Crystal record: In2Ga2Sb3As (Pmm2)

This crystal was built from In2Ga2P3As (Pmm2; itself made from InP by substitution) by replacing P by Sb.

PBEsol: plane-wave DFT (VASP), gave the structure
PET-MAD-S 1.6: machine-learned potential, relaxed for itself

Computing times, on virtual CPUs of a shared server
Method | k-points | One run
PBEsol (VASP) | 9×5×6 | 3.5 min on 4 CPUs
PET-MAD-S 1.6 | n/a | under 1 s on 1 CPU
One run is the wall time to compute the 8-atom cell from scratch, at fixed geometry with those k-points, plus any analysis of its bands, orbitals and charges, which differs between methods.

The density of states is a broadened average over interpolated bands, and can be 20% or more from the value at the Fermi level itself. The orbitals' densities at the program's own Fermi level add up to more than the PBEsol density of states. Two such values in three are over 10% too low, and some by half.

The crystal is orthorhombic, Pmm2 (No. 25), with a = 4.376 Å, b = 8.788 Å, c = 6.227 Å. Its sites are Sb 2h (1/2, 0.244, 0.732), 1b (0, 1/2, 0.265); Ga 1c (1/2, 0, 0.478), 1d (1/2, 1/2, 0.507); As 1a (0, 0, 0.269); In 2g (0, 0.237, 0.009).

At 0 K, PET-MAD-S 1.6 finds no imaginary vibration in a supercell of 32 atoms.

Method | Formation energy (eV/atom) | Volume per atom (Å³) | Bulk modulus (GPa) | Density of states at E_F (states/eV per atom)
PBEsol | −0.108 | 29.94 | n/a | 0.02
PET-MAD-S 1.6 | −0.245 | 30.22 | 48 | n/a

It has no band gap in PBEsol.